CoAg3 (P-6m2)

This crystal was built from CoCu3 (P-6m2; itself made from Cu by substitution) by replacing Cu by Ag.

We optimised the atoms and lattice with plane-wave PBE in Quantum ESPRESSO, keeping the symmetry. We then ran rSCAN (VASP) and LDA (VASP) on the result. For comparison we relaxed it with the machine-learned potential MACE-MPA-0.

Computing times, on virtual CPUs of a shared server
Method | k-points | One run
PBE (Quantum ESPRESSO) | 17×17×5 | 2 min on 8 CPUs
LDA (VASP) | 17×17×5 | not given
rSCAN (VASP) | 17×17×5 | not given
MACE-MPA-0 | n/a | under 1 s on 1 CPU
One run is the wall time to compute the 4-atom cell from scratch, at fixed geometry with those k-points, plus any analysis of its bands, orbitals and charges, which differs between methods.

A machine-learned potential finds that this structure, once disturbed, distorts and gains at least 7 meV per atom. The density of states is a broadened average over interpolated bands, and can be 20% or more from the value at the Fermi level itself. The Fermi velocity is from interpolated bands, which at times puts it 10 to 20% too low. The spins were started parallel, and another order may lie lower.

The crystal is hexagonal (P-6m2). Its primitive cell in POSCAR format:
CoAg3
1.0
2.8257 0 0
-1.4128 2.4471 0
0 0 9.3833
Co Ag
1 3
Direct
0.6667 0.3333 0.5
0 0 0.7355
0.3333 0.6667 0
0 0 0.2645

Property | PBE | MACE-MPA-0 | rSCAN | LDA
Formation energy (eV/atom) | 0.258 | 0.265 | n/a | n/a
Spin moment per atom (μB) | 0.45 | n/a | 0.48 | 0.43
Volume per atom (Å³) | 16.22 | 16.39 | n/a | n/a
Bulk modulus (GPa) | n/a | 100 | n/a | n/a
Density of states at E_F (states/eV per atom) | 0.76 | n/a | 0.44 | 0.89
Mean Fermi velocity (10⁵ m/s) | 4.2 | n/a | 6.4 | 3.8

It has no band gap in PBE, and the states at the Fermi level are mainly Co d.

At 0 K, MACE-MPA-0 finds it unstable, with imaginary vibration in a supercell of 64 atoms (down to 99i cm⁻¹). In PBE it is unstable against its elements.